Relaxed structures: OsGe

Biaxial strain was applied to OsGe in the (111) plane. Positive strain is tensile. The atoms and the rest of the lattice relaxed, so that the only stress is the imposed one.

OsGe (P213), -0.8% biaxial strain in the (111) plane, relaxed in PBEsol:
{"group": "R3", "cell": {"a": 6.85, "c": 8.499}, "sites": [["Ge", "3a", 0, 0, 0.8363], ["Ge", "9b", 0.1096, 0.3912, 0.0552], ["Os", "3a", 0, 0, 0.1242], ["Os", "9b", 0.0002, 0.7501, 0.6247]]}

OsGe (P213), +0.8% biaxial strain in the (111) plane, relaxed in PBEsol:
{"group": "R3", "cell": {"a": 6.96, "c": 8.417}, "sites": [["Ge", "3a", 0, 0, 0.1652], ["Ge", "9b", 0.0534, 0.2771, 0.6122], ["Os", "3a", 0, 0, 0.8766], ["Os", "9b", 0.0034, 0.7516, 0.3739]]}

OsGe (P213), +1.6% biaxial strain in the (111) plane, relaxed in PBEsol:
{"group": "R3", "cell": {"a": 7.015, "c": 8.379}, "sites": [["Ge", "3a", 0, 0, 0.1659], ["Ge", "9b", 0.0543, 0.2778, 0.6126], ["Os", "3a", 0, 0, 0.8768], ["Os", "9b", 0.0051, 0.7524, 0.3732]]}

OsGe (P213), +1.6% biaxial strain in the (111) plane, other dimensions held, relaxed in PBEsol:
{"group": "R3", "cell": {"a": 7.015, "c": 8.457}, "sites": [["Ge", "3a", 0, 0, 0.1662], ["Ge", "9b", 0.0548, 0.2778, 0.612], ["Os", "3a", 0, 0, 0.8785], ["Os", "9b", 0.0063, 0.753, 0.3731]]}
